Relaxed structures: Cu4Zn2SiGeSe6Te2

Shear strain was applied to Cu4Zn2SiGeSe6Te2 between [010] and [100]. The strain is the decrease of the right angle between them, in hundredths of a radian. Indices refer to the conventional cell of the ordered crystal (Pm). Only the atoms relaxed in the strained cells.

Cu4Zn2SiGeSe6Te2 (Pm), relaxed in HSE06 (VASP):
{"group": "Pm", "cell": {"a": 6.97, "b": 7.988, "c": 7.036, "beta": 109.52}, "sites": [["Cu", "2c", 0.0013, 0.2381, 0.0007], ["Cu", "2c", 0.4998, 0.2679, 0.4995], ["Ge", "1a", 0.499, 0, 0.981], ["Se", "1a", 0.1356, 0, 0.8721], ["Se", "1b", 0.6491, 0.5, 0.3718], ["Se", "2c", 0.1288, 0.2665, 0.3677], ["Se", "2c", 0.6338, 0.2409, 0.8636], ["Si", "1b", 0.9999, 0.5, 0.4796], ["Te", "1a", 0.6137, 0, 0.3691], ["Te", "1b", 0.1165, 0.5, 0.8588], ["Zn", "1a", 0.0158, 0, 0.498], ["Zn", "1b", 0.5205, 0.5, 0.9953]]}

Cu4Zn2SiGeSe6Te2 (Pm), relaxed in PBEsol (GPAW):
{"group": "Pm", "cell": {"a": 6.874, "b": 7.954, "c": 6.93, "beta": 108.98}, "sites": [["Cu", "2c", 0.0019, 0.2386, 0.0016], ["Cu", "2c", 0.5008, 0.2672, 0.4997], ["Ge", "1a", 0.4976, 0, 0.9794], ["Se", "1a", 0.1258, 0, 0.872], ["Se", "1b", 0.641, 0.5, 0.371], ["Se", "2c", 0.1326, 0.2622, 0.3658], ["Se", "2c", 0.6379, 0.2459, 0.8608], ["Si", "1b", 0.9992, 0.5, 0.4793], ["Te", "1a", 0.6138, 0, 0.3747], ["Te", "1b", 0.1176, 0.5, 0.8649], ["Zn", "1a", 0.0149, 0, 0.4975], ["Zn", "1b", 0.521, 0.5, 0.9942]]}

Cu4Zn2SiGeSe6Te2 (Pm), relaxed in GAM (VASP):
{"group": "Pm", "cell": {"a": 7.157, "b": 8.231, "c": 7.216, "beta": 109.55}, "sites": [["Cu", "2c", 0.0017, 0.2425, 0.9967], ["Cu", "2c", 0.5007, 0.264, 0.4993], ["Ge", "1a", 0.5004, 0, 0.9805], ["Se", "1a", 0.1375, 0, 0.8759], ["Se", "1b", 0.6556, 0.5, 0.3745], ["Se", "2c", 0.126, 0.2705, 0.3699], ["Se", "2c", 0.6341, 0.2408, 0.8646], ["Si", "1b", 0.0004, 0.5, 0.4782], ["Te", "1a", 0.6118, 0, 0.3685], ["Te", "1b", 0.1163, 0.5, 0.8531], ["Zn", "1a", 0.0104, 0, 0.5025], ["Zn", "1b", 0.5199, 0.5, 0.9947]]}

Cu4Zn2SiGeSe6Te2 (Pm), +1.8% shear strain between [010] and [100], relaxed in HSE06 (VASP):
16
Lattice="-0.0621 -6.9672 -0.0345 -0.0203 -2.3165 -6.6415 7.9858 0.0726 0.0004" pbc="T T T"
Zn 3.948 -5.61 -6.625
Ge -0.051 -5.762 -6.534
Se 7.913 -7.968 -5.821
Te 3.913 -8.11 -5.734
Se 1.869 -4.539 -5.747
Se 6.01 -4.492 -5.748
Zn -0.069 -8.011 -3.341
Cu 2.114 -4.619 -3.334
Cu 5.821 -4.594 -3.335
Si 3.983 -1.076 -3.185
Se 2.054 -6.899 -2.473
Se 5.783 -6.873 -2.472
Te 7.953 -3.474 -2.464
Se 3.964 -3.27 -2.48
Cu 1.849 -6.948 -0.042
Cu 6.035 -6.899 -0.038

Cu4Zn2SiGeSe6Te2 (Pm), +1.8% shear strain between [010] and [100], relaxed in PBEsol (GPAW):
16
Lattice="-0.0618 -6.8738 -0.0003 -0.0203 -2.2533 -6.5535 7.9546 0.0716 0" pbc="T T T"
Zn 3.94 -5.497 -6.515
Ge -0.042 -5.66 -6.418
Te 3.895 -7.979 -5.668
Se 7.876 -7.903 -5.715
Se 1.912 -4.414 -5.64
Se 5.955 -4.371 -5.642
Zn -0.065 -7.892 -3.26
Cu 2.093 -4.532 -3.273
Cu 5.797 -4.51 -3.277
Si 3.969 -1.05 -3.141
Te 7.914 -3.427 -2.455
Se 2.015 -6.763 -2.398
Se 5.797 -6.738 -2.397
Se 3.943 -3.268 -2.431
Cu 1.843 -6.851 -0.012
Cu 6.003 -6.806 -0.01

Cu4Zn2SiGeSe6Te2 (Pm), +1.8% shear strain between [010] and [100], relaxed in r2SCAN (VASP):
16
Lattice="-0.062 -6.9226 -0.0167 -0.0203 -2.2849 -6.5975 7.98 0.0722 0.0002" pbc="T T T"
Zn 3.944 -5.554 -6.575
Ge -0.046 -5.713 -6.471
Se -0.072 -8.016 -5.769
Te 3.914 -8.044 -5.703
Se 1.898 -4.472 -5.692
Se 5.986 -4.432 -5.694
Zn -0.068 -7.952 -3.3
Cu 2.096 -4.575 -3.308
Cu 5.814 -4.555 -3.312
Si 3.981 -1.062 -3.159
Te 7.938 -3.452 -2.462
Se 3.956 -3.273 -2.46
Se 2.037 -6.832 -2.433
Se 5.798 -6.806 -2.43
Cu 1.854 -6.902 -0.023
Cu 6.033 -6.858 -0.018

Cu4Zn2SiGeSe6Te2 (Pm), +1.8% shear strain between [010] and [100], relaxed in GAM (VASP):
16
Lattice="-0.064 -7.1579 -0.0362 -0.021 -2.3807 -6.8127 8.2317 0.0746 0.0004" pbc="T T T"
Cu 1.915 -9.506 -6.824
Cu 6.154 -9.457 -6.829
Zn 4.071 -5.769 -6.794
Ge -0.044 -5.91 -6.698
Se 8.154 -8.183 -5.998
Se 1.938 -4.664 -5.901
Se 6.206 -4.617 -5.906
Te 4.035 -8.32 -5.842
Zn 8.157 -8.204 -3.459
Cu 2.133 -4.746 -3.416
Cu 6.021 -4.705 -3.425
Si 4.047 -8.256 -3.293
Se 5.934 -7.083 -2.555
Se 4.087 -3.32 -2.563
Se 2.157 -7.115 -2.548
Te 8.196 -3.581 -2.523

Cu4Zn2SiGeSe6Te2 (Pm), +3.6% shear strain between [010] and [100], relaxed in HSE06 (VASP):
16
Lattice="-0.1241 -6.9672 -0.0345 -0.0407 -2.3165 -6.6415 7.9858 0.1452 0.0007" pbc="T T T"
Zn 3.901 -5.574 -6.626
Ge -0.103 -5.762 -6.535
Se 7.842 -7.895 -5.821
Te 3.836 -8.073 -5.734
Se 1.814 -4.526 -5.747
Se 5.956 -4.434 -5.748
Zn -0.137 -8.009 -3.341
Cu 2.084 -4.595 -3.334
Cu 5.794 -4.546 -3.335
Si 3.974 -1.04 -3.185
Se 1.982 -6.875 -2.473
Se 5.709 -6.825 -2.47
Te 7.917 -3.4 -2.465
Se 3.934 -3.234 -2.481
Cu 5.988 -6.839 -0.035
Cu 1.925 0.031 -0.008

Cu4Zn2SiGeSe6Te2 (Pm), +3.6% shear strain between [010] and [100], relaxed in PBEsol (GPAW):
16
Lattice="-0.1236 -6.8738 -0.0003 -0.0405 -2.2533 -6.5535 7.9546 0.1433 0" pbc="T T T"
Zn 3.902 -5.46 -6.516
Ge -0.086 -5.662 -6.419
Te 3.814 -7.942 -5.668
Se 7.798 -7.832 -5.715
Se 1.866 -4.4 -5.639
Se 5.911 -4.315 -5.643
Zn -0.131 -7.89 -3.261
Cu 2.061 -4.509 -3.272
Cu 5.766 -4.462 -3.278
Si 3.96 -1.015 -3.141
Te 7.875 -3.354 -2.455
Se 1.943 -6.741 -2.398
Se 5.724 -6.69 -2.396
Se 3.909 -3.233 -2.432
Cu 1.791 -6.836 -0.013
Cu 5.948 -6.749 -0.01

Cu4Zn2SiGeSe6Te2 (Pm), +3.6% shear strain between [010] and [100], relaxed in r2SCAN (VASP):
16
Lattice="-0.124 -6.9226 -0.0167 -0.0407 -2.2849 -6.5975 7.98 0.1443 0.0003" pbc="T T T"
Zn 3.906 -5.517 -6.574
Ge -0.09 -5.714 -6.471
Se 7.828 -7.873 -5.767
Te 3.83 -8.008 -5.703
Se 1.854 -4.457 -5.691
Se 5.942 -4.373 -5.695
Zn -0.137 -7.953 -3.299
Cu 2.07 -4.551 -3.307
Cu 5.784 -4.506 -3.314
Si 3.971 -1.027 -3.159
Te 7.903 -3.381 -2.461
Se 3.925 -3.236 -2.459
Se 1.965 -6.809 -2.433
Se 5.724 -6.756 -2.43
Cu 1.797 -6.887 -0.024
Cu 5.976 -6.797 -0.019

Cu4Zn2SiGeSe6Te2 (Pm), +3.6% shear strain between [010] and [100], relaxed in GAM (VASP):
16
Lattice="-0.1279 -7.1579 -0.0362 -0.0419 -2.3807 -6.8127 8.2317 0.1492 0.0008" pbc="T T T"
Cu 6.074 -9.397 -6.836
Zn 4.028 -5.733 -6.796
Cu 1.963 -2.333 -6.778
Ge -0.089 -5.913 -6.698
Se 8.077 -8.11 -5.995
Se 1.893 -4.651 -5.901
Se 6.162 -4.557 -5.91
Te 3.956 -8.283 -5.84
Zn 8.079 -8.128 -3.455
Cu 2.092 -4.734 -3.419
Cu 5.985 -4.641 -3.434
Si 3.975 -8.219 -3.291
Se 5.86 -7.026 -2.558
Se 4.057 -3.282 -2.563
Se 2.084 -7.094 -2.541
Te 8.162 -3.506 -2.522

Cu4Zn2SiGeSe6Te2 (Pm), +5.4% shear strain between [010] and [100], relaxed in HSE06 (VASP):
16
Lattice="-0.1862 -6.9672 -0.0345 -0.061 -2.3165 -6.6415 7.9858 0.2179 0.0011" pbc="T T T"
Zn 3.855 -5.538 -6.626
Ge -0.153 -5.763 -6.534
Se -0.214 -8.04 -5.822
Te 3.76 -8.037 -5.733
Se 1.76 -4.513 -5.746
Se 5.904 -4.375 -5.748
Zn -0.206 -8.007 -3.341
Cu 2.054 -4.57 -3.334
Cu 5.765 -4.496 -3.337
Si 3.965 -1.005 -3.185
Se 1.908 -6.852 -2.474
Se 5.635 -6.775 -2.469
Te 7.881 -3.327 -2.463
Se 3.903 -3.198 -2.48
Cu 5.94 -6.779 -0.034
Cu 1.94 0.043 -0.01

Cu4Zn2SiGeSe6Te2 (Pm), +5.4% shear strain between [010] and [100], relaxed in PBEsol (GPAW):
16
Lattice="-0.1854 -6.8738 -0.0003 -0.0608 -2.2533 -6.5535 7.9546 0.2149 0" pbc="T T T"
Zn 3.863 -5.424 -6.515
Ge -0.129 -5.664 -6.419
Te 3.732 -7.906 -5.667
Se 7.72 -7.762 -5.713
Se 1.82 -4.386 -5.638
Se 5.866 -4.257 -5.644
Zn -0.197 -7.889 -3.26
Cu 2.029 -4.484 -3.272
Cu 5.735 -4.414 -3.282
Si 3.951 -0.981 -3.141
Te 7.836 -3.282 -2.455
Se 1.872 -6.717 -2.399
Se 5.651 -6.641 -2.396
Se 3.876 -3.198 -2.43
Cu 1.738 -6.823 -0.015
Cu 5.894 -6.689 -0.01

Cu4Zn2SiGeSe6Te2 (Pm), +5.4% shear strain between [010] and [100], relaxed in r2SCAN (VASP):
16
Lattice="-0.186 -6.9226 -0.0167 -0.061 -2.2849 -6.5975 7.98 0.2165 0.0005" pbc="T T T"
Zn 3.879 -5.478 -6.572
Ge -0.127 -5.717 -6.471
Se 7.747 -7.803 -5.767
Te 3.745 -7.971 -5.703
Se 1.815 -4.443 -5.69
Se 5.904 -4.314 -5.693
Zn -0.21 -7.953 -3.301
Cu 2.039 -4.527 -3.306
Cu 5.752 -4.456 -3.314
Si 3.958 -0.992 -3.16
Te 7.865 -3.308 -2.461
Se 3.893 -3.2 -2.457
Se 1.888 -6.788 -2.434
Se 5.647 -6.707 -2.43
Cu 5.917 -6.738 -0.02
Cu 1.925 0.047 -0.01

Cu4Zn2SiGeSe6Te2 (Pm), +5.4% shear strain between [010] and [100], relaxed in GAM (VASP):
16
Lattice="-0.1919 -7.1579 -0.0362 -0.0629 -2.3807 -6.8127 8.2317 0.2238 0.0011" pbc="T T T"
Cu 1.757 -9.468 -6.815
Cu 5.994 -9.346 -6.838
Zn 3.985 -5.698 -6.796
Ge -0.134 -5.917 -6.696
Se 8.001 -8.037 -5.992
Se 1.847 -4.633 -5.905
Se 6.116 -4.5 -5.907
Te 3.879 -8.246 -5.837
Zn 8.001 -8.052 -3.453
Cu 2.052 -4.721 -3.431
Cu 5.949 -4.578 -3.432
Si 3.905 -8.182 -3.289
Se 5.787 -6.972 -2.558
Se 4.026 -3.243 -2.561
Se 2.013 -7.069 -2.54
Te 8.129 -3.43 -2.519
